Relaxed structures: PtGa2

In PtGa2, one Ga atom in 16 was replaced by Al, Si or Zn. All runs used one cell of 24 atoms, in which the atoms and the lattice relaxed.

Al substituting for Ga in PtGa2 (Fm-3m), 1 in 16, relaxed in PBEsol (GPAW):
{"group": "F-43m", "cell": {"a": 11.856}, "sites": [["Al", "4d", 0.25, 0.25, 0.75], ["Ga", "4a", 0, 0, 0], ["Ga", "4b", 0, 0, 0.5], ["Ga", "4c", 0.25, 0.25, 0.25], ["Ga", "24f", 0, 0, 0.25], ["Ga", "24g", 0.0004, 0.25, 0.75], ["Pt", "16e", 0.125, 0.125, 0.125], ["Pt", "16e", 0.1258, 0.1258, 0.6258]]}

Si substituting for Ga in PtGa2 (Fm-3m), 1 in 16, relaxed in PBEsol (GPAW):
{"group": "F-43m", "cell": {"a": 11.839}, "sites": [["Ga", "4a", 0, 0, 0], ["Ga", "4b", 0, 0, 0.5], ["Ga", "4c", 0.25, 0.25, 0.25], ["Ga", "24f", 0, 0, 0.2523], ["Ga", "24g", 0.0016, 0.25, 0.25], ["Pt", "16e", 0.1246, 0.1246, 0.1246], ["Pt", "16e", 0.1294, 0.1294, 0.6294], ["Si", "4d", 0.25, 0.25, 0.75]]}

Zn substituting for Ga in PtGa2 (Fm-3m), 1 in 16, relaxed in PBEsol (GPAW):
{"group": "F-43m", "cell": {"a": 11.851}, "sites": [["Ga", "4a", 0, 0, 0], ["Ga", "4b", 0, 0, 0.5], ["Ga", "4c", 0.25, 0.25, 0.25], ["Ga", "24f", 0, 0, 0.2489], ["Ga", "24g", 0.002, 0.25, 0.75], ["Pt", "16e", 0.1237, 0.1237, 0.6237], ["Pt", "16e", 0.1252, 0.1252, 0.1252], ["Zn", "4d", 0.25, 0.25, 0.75]]}
